Relaxed structures from a DFT study of Ba on Zn's site in ZnInGaO4 (R3m)

They can include metastable forms and reference structures, such as a clean host or a free molecule. Learned potentials proposed many of the starting structures, and made any amorphous part.

A periodic cell (BaGa9In9O36Zn8), relaxed in r2SCAN:
63
Lattice="-4.966 -8.6013 0 4.966 -8.6013 0 -1.6553 -4.7785 8.5883" pbc="T T T"
Zn 0.014 -5.744 0.044
Zn 0.009 -11.475 0.061
O 1.711 -6.727 0.537
O 1.694 -12.46 0.581
O -1.69 -12.375 0.572
O -3.234 -9.609 0.6
O -0.073 -9.555 0.572
O -1.683 -6.689 0.559
O -0.019 -3.801 0.558
O 0.02 -14.84 0.718
O 2.897 -9.824 0.728
O -0.008 -11.467 2.425
O -0.065 -17.177 2.463
Ga 1.651 -12.429 2.503
O -3.293 -11.451 2.515
Ga -3.337 -9.548 2.531
O -1.67 -8.63 2.517
Ga -1.632 -6.734 2.507
Ga 1.664 -6.698 2.545
O 0.025 -5.751 2.45
Ga 0.047 -3.828 2.507
Ga -0.031 -15.224 2.565
O -1.716 -14.297 2.58
Ga -1.661 -12.402 2.555
Ga -0.029 -9.567 2.554
Ga 3.227 -9.579 2.569
O 1.585 -8.572 2.588
O 1.707 -14.35 2.716
O 3.343 -11.522 2.718
O -4.798 -12.449 4.415
O 1.52 -12.353 4.417
O -1.553 -6.827 4.414
O -1.659 -18.093 4.482
O -3.252 -15.327 4.508
O -0.063 -15.332 4.48
O -1.618 -12.412 4.511
O 0 -9.604 4.511
O -3.34 -9.544 4.483
In 1.664 -14.368 5.244
In 3.339 -11.466 5.249
In 0.071 -5.777 5.431
In -3.282 -11.472 5.55
In 0.005 -17.211 5.601
In -1.641 -14.332 5.604
In 0.005 -11.476 5.63
In -1.642 -8.631 5.55
In 1.654 -8.622 5.6
O -1.64 -4.79 6.073
O -3.309 -13.384 6.619
O 0.081 -13.42 6.614
O -4.993 -10.565 6.565
O 1.724 -10.567 6.612
O -3.282 -7.599 6.564
O 0.002 -7.648 6.617
O -1.635 -16.263 6.666
O -1.666 -10.51 6.662
Ba 3.022 -13.241 8.384
Zn -4.923 -10.477 8.508
Zn -3.335 -7.717 8.507
Zn -3.353 -18.979 8.565
Zn -4.962 -16.228 8.578
Zn -3.34 -13.395 8.579
Zn -0.15 -13.414 8.567

A periodic cell (BaGa9In9O36Zn8, charge +2), relaxed in r2SCAN:
63
Lattice="-4.966 -8.6013 0 4.966 -8.6013 0 -1.6553 -4.7785 8.5883" pbc="T T T"
Zn 0.047 -11.503 0.007
Zn 1.581 -2.827 0.006
O -1.69 -12.317 0.541
O 1.678 -6.746 0.518
O -0.045 -3.787 0.528
O 1.629 -12.567 0.561
O -0.196 -9.63 0.581
O -3.495 -8.866 0.626
O -1.412 -6.666 0.568
O 2.869 -9.804 0.676
O -3.71 -7.409 1.051
O -3.305 -11.316 2.245
O -1.474 -14.42 2.254
Ga 1.629 -12.456 2.517
Ga -1.63 -12.42 2.497
O 0.006 -11.469 2.469
O -1.71 -8.625 2.546
O 1.541 -8.576 2.537
Ga -1.601 -6.71 2.499
Ga 1.717 -6.697 2.523
O 0.094 -5.705 2.526
Ga 0.033 -3.797 2.485
O -0.199 -17.277 2.581
O 1.677 -14.336 2.633
Ga -0.08 -9.565 2.565
Ga 3.141 -9.64 2.566
Ga -3.405 -9.468 2.626
Ga 0.09 -15.395 2.73
O 3.298 -11.553 2.658
O -1.69 -12.48 4.398
O -4.798 -12.377 4.387
O -1.576 -6.766 4.427
O -1.725 -18.162 4.513
O -3.192 -15.288 4.456
O 1.558 -12.422 4.461
O -3.361 -9.564 4.521
O -0.008 -9.569 4.514
O -0.015 -15.342 4.573
In 3.347 -11.509 5.282
In 1.694 -14.378 5.417
In 0.075 -5.736 5.408
In -0.025 -11.492 5.512
In -0.031 -17.261 5.638
In -1.631 -14.341 5.63
In -3.283 -11.474 5.567
In -1.649 -8.6 5.551
In 1.644 -8.601 5.565
O -1.589 -4.793 6.275
O -1.662 -16.273 6.647
O -3.296 -13.379 6.598
O 0.035 -13.377 6.641
O -5.013 -10.607 6.629
O 1.665 -10.568 6.636
O -1.635 -10.518 6.592
O -3.299 -7.652 6.588
O 0.024 -7.59 6.663
Ba 2.517 -12.731 8.379
Zn 1.148 -10.132 8.404
Zn 1.578 -16.306 8.523
Zn -3.297 -13.306 8.53
Zn -4.677 -10.546 8.521
Zn -1.573 -10.455 8.542
Zn -0.302 -13.475 8.587

A periodic cell (BaGa9In9O36Zn8, charge +1, atomic moments summing to 0.9 μB), relaxed in r2SCAN:
63
Lattice="-4.966 -8.6013 0 4.966 -8.6013 0 -1.6553 -4.7785 8.5883" pbc="T T T"
Zn 0.027 -5.763 0.047
Zn -0.006 -11.474 0.074
O 1.732 -6.739 0.531
O 1.707 -12.462 0.576
O -1.713 -12.352 0.571
O -3.275 -9.592 0.578
O -0.098 -9.556 0.573
O -1.684 -6.689 0.552
O -0.027 -3.815 0.553
O 0.031 -14.788 0.72
O 2.875 -9.85 0.723
O -0.08 -17.166 2.421
O -0.005 -11.471 2.406
O 0.032 -5.758 2.433
Ga 1.652 -12.429 2.523
O -3.308 -11.44 2.504
Ga -3.355 -9.537 2.533
O -1.683 -8.626 2.503
Ga -1.627 -6.728 2.505
Ga 1.671 -6.704 2.546
Ga 0.042 -3.836 2.507
Ga -0.028 -15.216 2.579
O -1.711 -14.292 2.561
Ga -1.67 -12.395 2.564
Ga -0.038 -9.567 2.567
Ga 3.221 -9.581 2.583
O 1.582 -8.581 2.563
O 1.711 -14.348 2.716
O 3.343 -11.52 2.719
O -4.803 -12.464 4.419
O 1.541 -12.363 4.437
O -1.544 -6.816 4.418
O -1.646 -18.09 4.485
O -3.237 -15.337 4.504
O -0.057 -15.341 4.483
O -1.615 -12.413 4.511
O 0.005 -9.605 4.513
O -3.344 -9.541 4.483
In 1.667 -14.375 5.249
In 3.347 -11.463 5.252
In 0.099 -5.796 5.437
In 0.003 -17.205 5.609
In -1.623 -14.343 5.604
In -3.276 -11.475 5.551
In 0.016 -11.482 5.635
In -1.639 -8.632 5.551
In 1.672 -8.629 5.604
O -1.596 -4.812 6.099
O -3.292 -13.392 6.621
O 0.096 -13.426 6.623
O -4.986 -10.57 6.565
O 1.739 -10.577 6.621
O 0.013 -7.662 6.619
O -3.273 -7.598 6.567
O -1.631 -16.265 6.688
O -1.657 -10.515 6.663
Ba 2.938 -13.179 8.353
Zn -4.91 -10.478 8.503
Zn -3.323 -7.723 8.503
Zn -3.364 -18.951 8.569
Zn -3.364 -13.398 8.58
Zn -0.18 -13.419 8.571
Zn -0.026 -7.612 8.576

A periodic cell (BaGa25In25O100Zn24), relaxed in r2SCAN:
175
Lattice="-8.2766 -4.7785 8.5883 0 9.557 8.5883 -8.2766 4.7785 -8.5883" pbc="T T T"
O -8.288 4.785 -6.09
Ga -9.988 3.796 -6.005
Ga -6.581 3.799 -6.01
Ga -8.281 6.752 -6.005
O -9.939 3.828 -4.081
O -6.634 3.829 -4.087
O -8.285 6.693 -4.082
In -13.246 1.917 -3
In -9.945 1.905 -3.039
In -6.626 1.909 -3.031
In -3.325 1.919 -3.002
In -11.607 4.782 -3.035
In -8.287 4.784 -3.003
In -4.967 4.783 -3.031
In -9.946 7.66 -3.035
In -6.623 7.659 -3.039
In -8.283 10.512 -3
O -11.593 2.871 -1.959
O -8.288 2.866 -1.97
O -4.977 2.873 -1.955
O -9.946 5.742 -1.97
O -6.627 5.743 -1.97
O -8.284 8.604 -1.959
Zn -9.917 0.029 -0.003
Zn -6.656 0.025 0.003
Zn -11.594 2.871 0.009
Zn -8.283 2.879 -0.005
Zn -4.97 2.869 0.018
Zn -13.215 5.748 0.003
Zn -9.931 5.733 -0.006
Zn -6.635 5.734 -0.006
Zn -3.349 5.751 0.003
Zn -11.586 8.57 0.003
Zn -8.284 8.605 0.01
Zn -4.984 8.573 -0.003
O -13.266 1.908 0.562
O -9.933 1.93 0.568
O -6.634 1.926 0.568
O -3.293 1.9 0.561
O -11.578 4.781 0.569
O -8.283 4.782 0.568
O -4.986 4.782 0.568
O -9.93 7.636 0.569
O -6.638 7.637 0.568
O -8.285 10.534 0.562
Ga -11.589 -0.938 2.538
Ga -8.282 -0.934 2.506
Ga -4.976 -0.939 2.537
O -9.935 0.015 2.51
O -6.632 0.015 2.511
Ga -9.935 1.919 2.54
Ga -6.629 1.918 2.541
O -11.586 2.874 2.516
O -8.282 2.872 2.529
O -4.976 2.873 2.508
Ga -14.886 4.776 2.539
Ga -11.587 4.783 2.54
Ga -8.281 4.781 2.537
Ga -4.976 4.782 2.541
Ga -1.675 4.778 2.537
O -13.235 5.736 2.513
O -9.933 5.734 2.532
O -6.628 5.736 2.529
O -3.329 5.735 2.511
Ga -13.234 7.64 2.513
Ga -9.936 7.643 2.54
Ga -6.629 7.644 2.54
Ga -3.332 7.639 2.506
O -11.585 8.593 2.513
O -8.282 8.596 2.516
O -4.98 8.596 2.51
Ga -11.579 10.503 2.539
Ga -4.982 10.505 2.538
O -13.213 0.037 2.597
O -3.353 0.039 2.609
Ga -13.235 1.923 2.554
Ga -3.329 1.922 2.558
O -14.854 2.884 2.612
O -1.71 2.884 2.609
Ga -8.284 10.499 2.555
O -9.925 11.421 2.612
O -6.639 11.423 2.596
O -11.58 -0.96 4.496
O -4.995 -0.965 4.496
O -8.287 -0.886 4.456
O -13.227 1.924 4.523
O -9.939 1.912 4.493
O -6.626 1.915 4.494
O -3.34 1.928 4.525
O -14.904 4.808 4.499
O -11.598 4.783 4.494
O -8.282 4.781 4.489
O -4.972 4.781 4.494
O -1.662 4.807 4.496
O -13.198 7.619 4.458
O -3.377 7.619 4.456
O -9.941 7.652 4.494
O -6.626 7.651 4.493
O -11.616 10.502 4.499
O -8.28 10.492 4.523
O -4.96 10.507 4.496
In -8.285 -2.828 5.302
In -14.871 8.585 5.326
In -1.693 8.588 5.302
In -9.941 0.004 5.581
In -6.629 0.003 5.577
In -11.585 2.873 5.57
In -8.284 2.867 5.555
In -4.981 2.875 5.577
In -13.25 5.739 5.582
In -9.941 5.739 5.552
In -6.626 5.74 5.555
In -3.317 5.738 5.577
In -11.596 8.605 5.582
In -8.281 8.595 5.571
In -4.975 8.606 5.581
O -9.895 -1.946 6.597
O -6.677 -1.948 6.596
O -11.594 0.955 6.628
O -8.284 0.955 6.635
O -4.977 0.954 6.628
O -13.251 3.828 6.624
O -9.934 3.83 6.613
O -6.635 3.83 6.62
O -3.315 3.832 6.628
O -14.914 6.749 6.602
O -11.596 6.694 6.634
O -8.284 6.687 6.613
O -4.97 6.695 6.635
O -1.652 6.755 6.596
O -13.303 9.54 6.602
O -3.263 9.541 6.597
O -9.942 9.561 6.624
O -6.625 9.562 6.628
Zn -9.978 -1.826 8.56
Zn -6.583 -1.828 8.558
Zn -8.28 0.927 8.61
Zn -9.937 3.824 8.563
Zn -6.627 3.826 8.578
Zn -14.86 6.624 8.571
Zn -1.709 6.615 8.558
Zn -11.619 6.708 8.61
Zn -8.28 6.693 8.563
Zn -4.943 6.707 8.61
Zn -13.167 9.556 8.571
Zn -3.409 9.553 8.56
O -9.983 0.042 9.149
O -6.582 0.042 9.149
O -11.585 2.881 9.145
O -8.287 2.874 9.137
O -4.98 2.875 9.145
O -13.24 5.682 9.147
O -9.929 5.732 9.138
O -6.633 5.739 9.137
O -3.328 5.679 9.149
O -11.541 8.624 9.147
O -8.288 8.592 9.145
O -5.028 8.624 9.149
O -8.28 -2.478 9.29
O -14.605 8.432 9.278
O -1.995 8.409 9.29
O -8.28 0.904 11.025
O -11.639 6.719 11.019
O -4.923 6.718 11.025
Ga -8.281 2.83 11.066
O -9.947 3.82 11.139
O -6.618 3.821 11.116
Ga -9.972 5.757 11.066
Ga -6.592 5.756 11.066
O -8.282 6.704 11.139
O -8.278 2.742 12.967
O -10.055 5.805 12.97
O -6.514 5.797 12.967
O -8.284 4.783 14.663
Ba -8.312 4.798 16.994

A periodic cell (BaGa9In9O36Zn8), relaxed in r2SCAN:
63
Lattice="-4.966 -8.6013 0 4.966 -8.6013 0 -1.6553 -4.7785 8.5883" pbc="T T T"
Zn -0.013 -11.451 0.039
Zn 0.018 -5.731 0.019
O 1.683 -6.706 0.541
O -1.634 -12.468 0.569
O 1.65 -12.47 0.574
O 0.002 -9.545 0.565
O -1.665 -6.679 0.553
O -0.004 -3.791 0.553
O 0.02 -15.032 0.668
O 2.944 -9.802 0.71
O -3.006 -9.731 0.665
O -0.023 -11.448 2.444
O 0.001 -17.243 2.476
Ga -0.01 -15.289 2.547
Ga -1.642 -12.439 2.55
Ga 1.633 -12.425 2.499
O -3.275 -11.504 2.54
Ga 0.001 -9.55 2.548
O -1.623 -8.599 2.54
Ga -1.637 -6.713 2.509
Ga 1.674 -6.691 2.53
O 0.024 -5.74 2.498
Ga 0.037 -3.821 2.509
O -1.675 -14.335 2.577
Ga -3.254 -9.594 2.567
Ga 3.251 -9.583 2.565
O 1.619 -8.565 2.588
O 1.686 -14.35 2.661
O 3.328 -11.524 2.673
O -4.838 -12.402 4.426
O 1.512 -12.354 4.405
O -1.602 -6.786 4.426
O -1.654 -18.081 4.479
O -0.056 -15.354 4.472
O -3.266 -15.305 4.497
O -1.621 -12.424 4.514
O 0.01 -9.574 4.513
O -3.309 -9.547 4.5
In 1.633 -14.347 5.278
In 3.31 -11.439 5.288
In 0.043 -5.743 5.386
In 0.007 -17.205 5.607
In -1.65 -14.33 5.583
In -3.286 -11.465 5.556
In -0.004 -11.46 5.605
In -1.641 -8.601 5.558
In 1.651 -8.593 5.588
O -1.673 -4.753 6.085
O -3.334 -13.376 6.609
O 0.058 -13.409 6.594
O -4.994 -10.544 6.577
O 1.705 -10.534 6.591
O -3.29 -7.589 6.587
O -0.009 -7.603 6.62
O -1.65 -16.241 6.652
O -1.662 -10.494 6.651
Ba -1.702 -4.891 8.403
Zn -0.069 -13.389 8.549
Zn -4.949 -10.499 8.528
Zn 1.659 -10.489 8.546
Zn -3.365 -7.746 8.535
Zn -4.892 -16.321 8.577
Zn -3.245 -13.373 8.566

A periodic cell (BaGa9In9O36Zn8), relaxed in HSE06:
63
Lattice="-4.966 -8.6013 0 4.966 -8.6013 0 -1.6553 -4.7785 8.5883" pbc="T T T"
Zn -0.012 -11.468 0.043
Zn 0.007 -5.745 0.027
O 1.689 -6.716 0.545
O -1.679 -12.407 0.573
O 1.67 -12.441 0.584
O -3.146 -9.658 0.635
O -0.033 -9.555 0.572
O -1.684 -6.687 0.561
O -0.023 -3.808 0.561
O 0.015 -14.889 0.711
O 2.96 -9.784 0.714
O -0.025 -11.46 2.447
O -0.034 -17.19 2.477
Ga 1.639 -12.421 2.507
O -3.298 -11.473 2.525
O -1.65 -8.618 2.526
Ga -1.643 -6.723 2.511
Ga 1.658 -6.698 2.541
O 0.016 -5.749 2.481
Ga 0.03 -3.825 2.512
Ga -0.025 -15.236 2.566
O -1.711 -14.311 2.583
Ga -1.666 -12.415 2.556
Ga -3.302 -9.568 2.552
Ga -0.018 -9.561 2.556
Ga 3.244 -9.573 2.568
O 1.6 -8.574 2.584
O 1.697 -14.339 2.688
O 3.328 -11.513 2.688
O -4.834 -12.424 4.424
O 1.521 -12.353 4.419
O -1.594 -6.812 4.423
O -1.659 -18.096 4.482
O -3.27 -15.321 4.508
O -0.061 -15.328 4.482
O -1.636 -12.416 4.517
O -3.332 -9.55 4.493
O -0.002 -9.587 4.517
In 1.644 -14.356 5.269
In 3.319 -11.456 5.271
In 0.046 -5.766 5.404
In -0.001 -17.207 5.591
In -1.654 -14.331 5.592
In -3.297 -11.472 5.553
In -0.006 -11.47 5.607
In -1.65 -8.619 5.552
In 1.647 -8.612 5.593
O -1.661 -4.78 6.08
O -1.648 -16.256 6.643
O -3.332 -13.384 6.606
O 0.053 -13.41 6.594
O -4.999 -10.551 6.564
O 1.703 -10.551 6.594
O -1.672 -10.508 6.642
O -3.298 -7.604 6.565
O -0.011 -7.631 6.606
Ba 3.162 -13.306 8.398
Zn -4.934 -10.46 8.52
Zn -3.347 -7.712 8.52
Zn -3.346 -19.021 8.559
Zn -3.294 -13.393 8.576
Zn -0.105 -13.406 8.559
Zn 0.015 -7.663 8.576

A periodic cell (BaGa9In9O36Zn8, charge +1, net moment 1 μB), relaxed in HSE06:
63
Lattice="-4.966 -8.6013 0 4.966 -8.6013 0 -1.6553 -4.7785 8.5883" pbc="T T T"
Zn -0.017 -11.46 0.035
Zn -0.005 -5.725 0.038
O 1.659 -6.695 0.55
O -1.632 -12.484 0.58
O 1.654 -12.431 0.579
O 0.05 -9.548 0.579
O -1.695 -6.692 0.559
O -0.014 -3.778 0.558
O -0.001 -15.083 0.654
O -2.843 -9.808 0.65
O 3.107 -9.673 0.659
O 0.066 -17.248 2.456
Ga -0.017 -15.272 2.546
Ga 1.622 -12.407 2.509
O -3.291 -11.45 2.511
O -0.041 -11.444 2.453
Ga 3.277 -9.558 2.549
O -1.666 -8.63 2.513
Ga -1.67 -6.708 2.509
Ga 1.655 -6.69 2.519
O -0.008 -5.728 2.495
Ga 0.009 -3.801 2.511
O -1.687 -14.33 2.579
O 1.664 -14.33 2.629
Ga -1.657 -12.433 2.565
O 3.308 -11.484 2.628
Ga 0.004 -9.551 2.566
O 1.629 -8.577 2.58
Ga -3.273 -9.583 2.741
O -4.877 -12.379 4.42
O 1.516 -12.346 4.408
O -1.647 -6.792 4.418
O -1.64 -18.077 4.469
O -0.064 -15.352 4.467
O -3.305 -15.296 4.482
O -1.676 -12.406 4.513
O -0.029 -9.547 4.516
O -3.324 -9.549 4.597
In 1.595 -14.336 5.314
In 3.28 -11.418 5.318
In -0.001 -5.733 5.335
In -0.027 -17.189 5.645
In -1.68 -14.327 5.553
In -3.324 -11.47 5.609
In -0.03 -11.452 5.588
In -1.66 -8.588 5.614
In 1.633 -8.584 5.557
O -1.716 -4.746 6.127
O -1.692 -16.225 6.641
O -3.384 -13.385 6.606
O -0.001 -13.394 6.573
O -5.028 -10.537 6.597
O 1.667 -10.506 6.574
O -3.32 -7.579 6.598
O -0.032 -7.574 6.615
O -1.675 -10.501 6.664
Ba -6.405 -13.53 8.409
Zn -0.014 -19.061 8.55
Zn -0.008 -13.377 8.537
Zn -3.085 -13.309 8.519
Zn 1.651 -10.518 8.538
Zn 0.066 -7.866 8.532
Zn 1.594 -16.274 8.551

A periodic cell (BaGa9In9O36Zn8, charge +2), relaxed in HSE06:
63
Lattice="-4.966 -8.6013 0 4.966 -8.6013 0 -1.6553 -4.7785 8.5883" pbc="T T T"
Zn 0.024 -11.502 0.007
O 1.684 -6.748 0.524
O -0.038 -3.802 0.533
O 1.619 -12.56 0.562
O -1.705 -12.337 0.555
O -0.189 -9.622 0.583
O -3.49 -8.822 0.635
O -1.422 -6.658 0.584
O 2.884 -9.798 0.687
O -3.73 -7.422 1.008
O -1.475 -14.428 2.273
O -3.31 -11.309 2.252
Ga 1.627 -12.457 2.522
Ga -1.632 -12.422 2.504
O -0.001 -11.468 2.469
O -1.708 -8.622 2.548
O 1.547 -8.58 2.548
Ga -1.607 -6.707 2.51
Ga 1.716 -6.7 2.529
O 0.095 -5.71 2.532
Ga 0.034 -3.801 2.487
O -0.187 -17.268 2.588
O 1.669 -14.337 2.627
O 3.297 -11.554 2.641
Ga -0.078 -9.564 2.569
Ga 3.154 -9.638 2.575
Ga -3.4 -9.467 2.639
Ga 0.087 -15.392 2.745
O -1.692 -12.477 4.402
O -4.808 -12.377 4.39
O -1.585 -6.761 4.434
O -1.717 -18.166 4.521
O -3.199 -15.286 4.466
O 1.563 -12.419 4.465
O -3.356 -9.555 4.531
O -0.011 -9.569 4.521
O -0.01 -15.34 4.587
In 3.349 -11.511 5.282
In 1.696 -14.373 5.415
In 0.07 -5.733 5.405
In -0.022 -11.492 5.508
In 1.646 -8.601 5.549
In -0.028 -17.255 5.646
In -1.636 -14.341 5.623
In -3.285 -11.472 5.552
In -1.649 -8.596 5.552
O -1.59 -4.793 6.267
O -1.668 -16.273 6.638
O -3.299 -13.375 6.585
O 0.026 -13.377 6.627
O -5.002 -10.598 6.615
O 1.663 -10.563 6.624
O -1.635 -10.52 6.583
O -3.296 -7.648 6.588
O 0.026 -7.592 6.645
Ba 2.528 -12.748 8.36
Zn 1.169 -10.156 8.399
Zn 1.577 -16.309 8.534
Zn -3.286 -13.288 8.522
Zn -4.677 -10.538 8.515
Zn -1.581 -10.473 8.539
Zn -0.286 -13.486 8.583
Zn -0.082 -7.642 8.575

A periodic cell (BaGa9In9O36Zn8, charge +1, net moment 1 μB), relaxed in HSE06:
63
Lattice="-4.966 -8.6013 0 4.966 -8.6013 0 -1.6553 -4.7785 8.5883" pbc="T T T"
Zn -0.018 -11.461 0.038
O 1.665 -6.702 0.531
O -1.667 -12.417 0.586
O 1.652 -12.44 0.582
O -0.026 -9.558 0.585
O -1.68 -6.69 0.56
O -0.021 -3.81 0.556
O 0.007 -14.972 0.661
O 2.991 -9.756 0.678
O -3.076 -9.704 0.675
O -0.019 -17.207 2.404
Ga -0.033 -15.248 2.537
Ga 1.637 -12.421 2.513
O -0.018 -11.462 2.507
Ga 3.239 -9.566 2.543
Ga -1.653 -6.703 2.51
Ga 1.661 -6.696 2.508
O 0.011 -5.745 2.532
Ga 0.001 -3.831 2.505
O -1.701 -14.316 2.553
Ga -1.668 -12.423 2.558
O -3.325 -11.502 2.592
Ga -3.282 -9.584 2.575
Ga -0.017 -9.553 2.556
O -1.645 -8.589 2.592
O 1.603 -8.572 2.564
O 1.672 -14.339 2.653
O 3.315 -11.498 2.658
O -1.648 -18.055 4.457
O -0.08 -15.355 4.454
O -3.235 -15.332 4.48
O -4.932 -12.437 4.463
O -1.644 -12.429 4.525
O 1.585 -12.386 4.453
O 0.005 -9.57 4.526
O -3.346 -9.544 4.502
O -1.626 -6.724 4.461
In 1.576 -14.377 5.284
In 3.302 -11.364 5.294
In 0.104 -5.798 5.361
In -1.655 -8.605 5.546
In -0.004 -17.196 5.609
In -1.655 -14.334 5.59
In -3.31 -11.472 5.552
In -0.01 -11.466 5.589
In 1.649 -8.599 5.588
O -1.636 -4.756 6.136
O -1.655 -16.247 6.646
O -3.352 -13.387 6.601
O 0.058 -13.41 6.585
O -5.009 -10.544 6.569
O -1.68 -10.501 6.621
O 1.702 -10.54 6.585
O -3.297 -7.583 6.57
O -0.018 -7.606 6.6
Ba 3.26 -13.398 8.402
Zn 1.607 -16.317 8.535
Zn -4.942 -10.465 8.536
Zn -3.271 -13.392 8.574
Zn -0.097 -13.397 8.56
Zn -1.66 -10.517 8.584
Zn 1.623 -10.437 8.562
Zn 0.03 -7.695 8.574

A periodic cell (BaGa9In9O36Zn8, charge +2), relaxed in DD-RSH-CAM:
63
Lattice="-4.966 -8.6013 0 4.966 -8.6013 0 -1.6553 -4.7785 8.5883" pbc="T T T"
Zn 0.015 -11.496 0.017
Zn 1.379 -8.704 0.005
O 1.686 -6.745 0.534
O -0.037 -3.804 0.541
O 1.62 -12.557 0.57
O -1.711 -12.344 0.566
O -0.186 -9.612 0.591
O -1.428 -6.651 0.593
O 2.896 -9.789 0.694
O -3.483 -8.807 0.661
O -3.739 -7.424 1.009
O -1.481 -14.426 2.288
O -3.311 -11.311 2.266
Ga 1.623 -12.457 2.523
Ga -1.629 -12.416 2.508
O -0.002 -11.464 2.463
O 1.549 -8.582 2.549
Ga -1.609 -6.708 2.513
Ga 1.713 -6.704 2.531
O 0.094 -5.71 2.535
Ga 0.031 -3.799 2.488
O -0.18 -17.265 2.597
O 1.665 -14.338 2.631
O 3.295 -11.552 2.64
Ga -0.079 -9.561 2.57
Ga 3.159 -9.633 2.576
Ga -3.395 -9.467 2.643
O -1.706 -8.619 2.551
Ga 0.083 -15.39 2.749
O -1.689 -12.475 4.405
O -4.812 -12.377 4.386
O -1.587 -6.761 4.429
O -1.717 -18.169 4.513
O -3.205 -15.287 4.465
O 1.561 -12.416 4.456
O -3.355 -9.555 4.531
O -0.01 -9.571 4.518
O -0.013 -15.34 4.585
In 3.346 -11.503 5.269
In 1.687 -14.377 5.398
In 0.072 -5.738 5.399
In -3.287 -11.474 5.544
In -0.017 -11.492 5.504
In -1.649 -8.595 5.543
In 1.652 -8.603 5.54
In -0.033 -17.251 5.639
In -1.64 -14.348 5.62
O -1.599 -4.788 6.234
O -1.67 -16.275 6.636
O -3.299 -13.373 6.578
O 0.022 -13.377 6.619
O -4.996 -10.593 6.606
O 1.66 -10.563 6.618
O -1.634 -10.521 6.574
O -3.297 -7.649 6.582
O 0.025 -7.604 6.631
Ba 2.551 -12.78 8.355
Zn 1.188 -10.172 8.407
Zn 1.574 -16.308 8.543
Zn -3.284 -13.278 8.528
Zn -4.679 -10.535 8.519
Zn -1.581 -10.478 8.545
Zn -0.08 -7.658 8.575

A periodic cell (BaGa9In9O36Zn8, charge +1, net moment 1 μB), relaxed in DD-RSH-CAM:
63
Lattice="-4.966 -8.6013 0 4.966 -8.6013 0 -1.6553 -4.7785 8.5883" pbc="T T T"
Zn -0.009 -5.735 0.01
Zn -0.018 -11.464 0.051
O 1.664 -6.702 0.534
O -1.667 -12.422 0.595
O 1.662 -12.436 0.6
O -0.015 -9.558 0.595
O -1.692 -6.687 0.575
O -0.026 -3.802 0.575
O 0.007 -14.972 0.67
O -3.06 -9.708 0.69
O 3.029 -9.734 0.671
O -0.01 -17.204 2.414
Ga -0.038 -15.25 2.536
Ga 1.635 -12.419 2.52
O -0.019 -11.463 2.506
Ga 3.25 -9.554 2.537
Ga -1.656 -6.699 2.519
Ga 1.66 -6.698 2.503
O 0.01 -5.745 2.519
Ga 0.002 -3.826 2.518
O -1.705 -14.318 2.551
Ga -1.67 -12.425 2.562
O -3.323 -11.503 2.596
Ga -3.272 -9.586 2.582
Ga -0.012 -9.552 2.561
O -1.637 -8.582 2.596
O 1.61 -8.576 2.552
O 1.663 -14.338 2.675
O 3.311 -11.484 2.675
O -0.101 -15.358 4.45
O -1.653 -18.047 4.45
O -3.24 -15.338 4.474
O -4.946 -12.45 4.468
O -1.647 -12.433 4.524
O 1.59 -12.393 4.459
O 0.006 -9.569 4.524
O -3.339 -9.546 4.501
O -1.627 -6.702 4.469
In 1.546 -14.392 5.26
In 3.299 -11.354 5.261
In 0.116 -5.807 5.357
In -3.314 -11.475 5.54
In -1.656 -8.604 5.54
In -0.011 -17.202 5.595
In -1.664 -14.337 5.585
In -0.014 -11.466 5.584
In 1.647 -8.601 5.585
O -1.666 -4.777 6.125
O -1.66 -16.25 6.64
O -3.357 -13.39 6.593
O 0.045 -13.414 6.569
O -5.016 -10.547 6.552
O -1.682 -10.502 6.615
O 1.703 -10.542 6.57
O -3.311 -7.593 6.552
O -0.018 -7.607 6.593
Ba -1.651 -4.791 8.405
Zn 0.021 -19.053 8.532
Zn 1.606 -16.307 8.532
Zn -4.933 -16.3 8.587
Zn -3.254 -13.39 8.587
Zn -0.083 -13.401 8.565
Zn 1.626 -10.441 8.565

A periodic cell (BaGa9In9O36Zn8), relaxed in DD-RSH-CAM:
63
Lattice="-4.966 -8.6013 0 4.966 -8.6013 0 -1.6553 -4.7785 8.5883" pbc="T T T"
Zn -0.016 -11.466 0.05
Zn 0.001 -5.741 0.032
O -1.673 -12.419 0.584
O 1.666 -12.437 0.596
O -0.02 -9.554 0.583
O -1.688 -6.686 0.572
O 1.679 -6.71 0.556
O -0.026 -3.805 0.572
O 0.013 -14.917 0.711
O 2.986 -9.766 0.712
O -3.114 -9.677 0.655
O -0.024 -17.195 2.482
Ga 1.634 -12.418 2.514
O -3.299 -11.481 2.527
O -0.029 -11.458 2.453
O -1.643 -8.614 2.528
Ga -1.647 -6.72 2.516
Ga 1.656 -6.697 2.541
O 0.013 -5.747 2.487
Ga 0.025 -3.824 2.516
Ga -0.025 -15.24 2.566
O -1.709 -14.315 2.58
Ga -1.667 -12.42 2.558
Ga -3.288 -9.576 2.561
Ga -0.015 -9.558 2.558
Ga 3.248 -9.571 2.567
O 1.606 -8.575 2.581
O 1.69 -14.335 2.679
O 3.322 -11.509 2.679
O -4.844 -12.418 4.423
O 1.52 -12.352 4.417
O -1.605 -6.807 4.422
O -1.662 -18.101 4.478
O -3.278 -15.316 4.503
O -0.058 -15.324 4.478
O -1.642 -12.417 4.514
O -3.328 -9.553 4.492
O -0.005 -9.581 4.515
In 1.638 -14.353 5.271
In 3.312 -11.453 5.272
In 0.039 -5.762 5.392
In -3.302 -11.472 5.548
In -1.653 -8.615 5.548
In -0.004 -17.206 5.578
In -1.659 -14.332 5.583
In -0.01 -11.468 5.595
In 1.645 -8.608 5.584
O -1.669 -4.776 6.072
O -1.652 -16.254 6.631
O -3.337 -13.385 6.598
O 0.038 -13.405 6.583
O -4.998 -10.543 6.558
O -1.675 -10.507 6.631
O 1.691 -10.541 6.583
O -3.304 -7.61 6.558
O -0.014 -7.627 6.598
Ba 3.215 -13.333 8.4
Zn 0.025 -19.055 8.528
Zn 1.611 -16.308 8.528
Zn -3.343 -19.034 8.564
Zn -4.942 -16.279 8.585
Zn -3.277 -13.394 8.584
Zn -0.091 -13.403 8.564
